Relaxed structures: Cu3Sn

One point defect at a time was put into Cu3Sn: Cu vacancy (site 1 of 2); Sn vacancy; C interstitial. The perfect cell has 32 atoms. Its lattice was held, and the atoms relaxed.

Cu3Sn (I4/mmm), relaxed in r2SCAN+D3(BJ)-ATM:
{"group": "I4/mmm", "cell": {"a": 3.838, "c": 7.503}, "sites": [["Cu", "2a", 0, 0, 0], ["Cu", "4d", 0, 0.5, 0.25], ["Sn", "2b", 0, 0, 0.5]]}

A neutral Cu vacancy (site 1 of 2) in Cu3Sn (I4/mmm), 32-atom cell, relaxed in r2SCAN:
{"group": "I4/mmm", "cell": {"a": 7.713, "c": 15.052}, "sites": [["Cu", "2b", 0, 0, 0.5], ["Cu", "4c", 0, 0.5, 0], ["Cu", "8f", 0.25, 0.25, 0.25], ["Cu", "16n", 0, 0.2479, 0.3752], ["Cu", "16n", 0, 0.2535, 0.1256], ["Sn", "4d", 0, 0.5, 0.25], ["Sn", "4e", 0, 0, 0.2479], ["Sn", "8h", 0.245, 0.245, 0]]}

A neutral Cu vacancy (site 1 of 2) in Cu3Sn (I4/mmm), 32-atom cell, relaxed in PBEsol:
{"group": "I4/mmm", "cell": {"a": 7.661, "c": 15.029}, "sites": [["Cu", "2b", 0, 0, 0.5], ["Cu", "4c", 0, 0.5, 0], ["Cu", "8f", 0.25, 0.25, 0.25], ["Cu", "16n", 0, 0.2485, 0.3759], ["Cu", "16n", 0, 0.2524, 0.1262], ["Sn", "4d", 0, 0.5, 0.25], ["Sn", "4e", 0, 0, 0.2493], ["Sn", "8h", 0.2433, 0.2433, 0]]}

A neutral Cu vacancy (site 1 of 2) in Cu3Sn (I4/mmm), 32-atom cell, relaxed in r2SCAN+D3(BJ)-ATM:
{"group": "I4/mmm", "cell": {"a": 7.675, "c": 15.007}, "sites": [["Cu", "2b", 0, 0, 0.5], ["Cu", "4c", 0, 0.5, 0], ["Cu", "8f", 0.25, 0.25, 0.25], ["Cu", "16n", 0, 0.2482, 0.3754], ["Cu", "16n", 0, 0.2528, 0.1257], ["Sn", "4d", 0, 0.5, 0.25], ["Sn", "4e", 0, 0, 0.2485], ["Sn", "8h", 0.2444, 0.2444, 0]]}

A neutral Sn vacancy in Cu3Sn (I4/mmm), 32-atom cell, relaxed in r2SCAN:
{"group": "I4/mmm", "cell": {"a": 7.713, "c": 15.052}, "sites": [["Cu", "4d", 0, 0.5, 0.25], ["Cu", "4e", 0, 0, 0.2409], ["Cu", "8h", 0.2488, 0.2488, 0], ["Cu", "16n", 0, 0.2377, 0.1172], ["Cu", "16n", 0, 0.2492, 0.3732], ["Sn", "2b", 0, 0, 0.5], ["Sn", "4c", 0, 0.5, 0], ["Sn", "8f", 0.25, 0.25, 0.25]]}

A neutral Sn vacancy in Cu3Sn (I4/mmm), 32-atom cell, relaxed in PBEsol:
{"group": "I4/mmm", "cell": {"a": 7.661, "c": 15.029}, "sites": [["Cu", "4d", 0, 0.5, 0.25], ["Cu", "4e", 0, 0, 0.2421], ["Cu", "8h", 0.2481, 0.2481, 0], ["Cu", "16n", 0, 0.2381, 0.1176], ["Cu", "16n", 0, 0.2496, 0.3734], ["Sn", "2b", 0, 0, 0.5], ["Sn", "4c", 0, 0.5, 0], ["Sn", "8f", 0.25, 0.25, 0.25]]}

A neutral Sn vacancy in Cu3Sn (I4/mmm), 32-atom cell, relaxed in r2SCAN+D3(BJ)-ATM:
{"group": "I4/mmm", "cell": {"a": 7.675, "c": 15.007}, "sites": [["Cu", "4d", 0, 0.5, 0.25], ["Cu", "4e", 0, 0, 0.2416], ["Cu", "8h", 0.2483, 0.2483, 0], ["Cu", "16n", 0, 0.2377, 0.1173], ["Cu", "16n", 0, 0.2495, 0.3734], ["Sn", "2b", 0, 0, 0.5], ["Sn", "4c", 0, 0.5, 0], ["Sn", "8f", 0.25, 0.25, 0.25]]}

A neutral C interstitial in Cu3Sn (I4/mmm), 32-atom cell, relaxed in r2SCAN:
{"group": "I4mm", "cell": {"a": 7.713, "c": 15.052}, "sites": [["C", "2a", 0, 0, 0.3693], ["Cu", "2a", 0, 0, 0.0052], ["Cu", "2a", 0, 0, 0.503], ["Cu", "4b", 0, 0.5, 0.4983], ["Cu", "8c", 0.247, 0.247, 0.7472], ["Cu", "8d", 0, 0.2462, 0.6231], ["Cu", "8d", 0, 0.2481, 0.8762], ["Cu", "8d", 0, 0.2571, 0.3776], ["Cu", "8d", 0, 0.2696, 0.1265], ["Sn", "2a", 0, 0, 0.2268], ["Sn", "2a", 0, 0, 0.7516], ["Sn", "4b", 0, 0.5, 0.2536], ["Sn", "8c", 0.2452, 0.2452, 0.0033]]}

A neutral C interstitial in Cu3Sn (I4/mmm), 32-atom cell, relaxed in PBEsol:
{"group": "I4mm", "cell": {"a": 7.661, "c": 15.029}, "sites": [["C", "2a", 0, 0, 0.8724], ["Cu", "2a", 0, 0, 0.0046], ["Cu", "2a", 0, 0, 0.505], ["Cu", "4b", 0, 0.5, 0.4982], ["Cu", "8c", 0.2475, 0.2475, 0.2476], ["Cu", "8d", 0, 0.2469, 0.1234], ["Cu", "8d", 0, 0.2481, 0.376], ["Cu", "8d", 0, 0.2574, 0.8766], ["Cu", "8d", 0, 0.2677, 0.6262], ["Sn", "2a", 0, 0, 0.2512], ["Sn", "2a", 0, 0, 0.7288], ["Sn", "4b", 0, 0.5, 0.2528], ["Sn", "8c", 0.2456, 0.2456, 0.5029]]}

A neutral C interstitial in Cu3Sn (I4/mmm), 32-atom cell, relaxed in r2SCAN+D3(BJ)-ATM:
{"group": "I4mm", "cell": {"a": 7.675, "c": 15.007}, "sites": [["C", "2a", 0, 0, 0.8702], ["Cu", "2a", 0, 0, 0.0036], ["Cu", "2a", 0, 0, 0.5052], ["Cu", "4b", 0, 0.5, 0.4985], ["Cu", "8c", 0.2472, 0.2472, 0.2474], ["Cu", "8d", 0, 0.2466, 0.1232], ["Cu", "8d", 0, 0.2479, 0.3761], ["Cu", "8d", 0, 0.2578, 0.8773], ["Cu", "8d", 0, 0.2684, 0.6264], ["Sn", "2a", 0, 0, 0.2513], ["Sn", "2a", 0, 0, 0.7276], ["Sn", "4b", 0, 0.5, 0.2531], ["Sn", "8c", 0.2453, 0.2453, 0.5031]]}
